Relaxed structures: La2Mn4RhB4

In La2Mn4RhB4, every Mn atom was replaced by Fe or Ni. Each began in the structure of La2Mn4RhB4, and the atoms and the lattice relaxed within its symmetry.

La2Mn4RhB4 (Fmmm), spin-polarized, relaxed in PBEsol (Quantum ESPRESSO):
{"group": "Fmmm", "cell": {"a": 5.236, "b": 9.776, "c": 11.113}, "sites": [["B", "16m", 0, 0.1702, 0.1319], ["La", "8i", 0, 0, 0.3548], ["Mn", "8e", 0.25, 0.25, 0], ["Mn", "8f", 0.25, 0.25, 0.25], ["Rh", "4a", 0, 0, 0]]}

La2Ni4RhB4 (Fmmm), relaxed in r2SCAN (VASP):
{"group": "Fmmm", "cell": {"a": 5.156, "b": 10.092, "c": 10.807}, "sites": [["B", "16m", 0, 0.1693, 0.1282], ["La", "8i", 0, 0, 0.3474], ["Ni", "8e", 0.25, 0.25, 0], ["Ni", "8f", 0.25, 0.25, 0.25], ["Rh", "4a", 0, 0, 0]]}
